Relaxed structures: Cu2Te

In Cu2Te, every Te atom was replaced by S or Se. Each began in the structure of Cu2Te, and the atoms and the lattice relaxed within its symmetry.

Cu2Te (C2/m), relaxed in rVV10:
{"group": "C2/m", "cell": {"a": 7.967, "b": 3.955, "c": 7.572, "beta": 99.73}, "sites": [["Cu", "4i", 0.0208, 0, 0.3336], ["Cu", "4i", 0.1589, 0.5, 0.5573], ["Te", "4i", 0.194, 0.5, 0.2005]]}

Cu2S (C2/m), relaxed in rVV10 (doubtful):
{"group": "C2/m", "cell": {"a": 7.221, "b": 3.877, "c": 6.636, "beta": 94.51}, "sites": [["Cu", "4i", 0.0017, 0, 0.2471], ["Cu", "4i", 0.1649, 0.5, 0.5661], ["S", "4i", 0.1824, 0.5, 0.2142]]}

Cu2Se (C2/m), relaxed in rVV10 (doubtful):
{"group": "C2/m", "cell": {"a": 7.686, "b": 3.88, "c": 6.954, "beta": 98.77}, "sites": [["Cu", "4i", 0.0109, 0, 0.3045], ["Cu", "4i", 0.1625, 0.5, 0.5615], ["Se", "4i", 0.1908, 0.5, 0.2012]]}

Cu2Se (C2/m), relaxed in r2SCAN+D3(BJ):
{"group": "C2/m", "cell": {"a": 7.503, "b": 3.807, "c": 6.773, "beta": 98.65}, "sites": [["Cu", "4i", 0.01, 0, 0.3028], ["Cu", "4i", 0.1625, 0.5, 0.5648], ["Se", "4i", 0.1886, 0.5, 0.2052]]}

Cu2Se (C2/m), held on the lattice of Cu2Te, relaxed in rVV10:
{"group": "C2/m", "cell": {"a": 7.968, "b": 3.955, "c": 7.571, "beta": 99.72}, "sites": [["Cu", "4i", 0.0138, 0, 0.3238], ["Cu", "4i", 0.1625, 0.5, 0.5568], ["Se", "4i", 0.1982, 0.5, 0.2301]]}

Cu2Se (C2/m), held on the lattice of Cu2Te, relaxed in r2SCAN+D3(BJ):
{"group": "C2/m", "cell": {"a": 7.785, "b": 3.878, "c": 7.405, "beta": 99.36}, "sites": [["Cu", "4i", 0.0143, 0, 0.3237], ["Cu", "4i", 0.1619, 0.5, 0.5593], ["Se", "4i", 0.1972, 0.5, 0.2341]]}
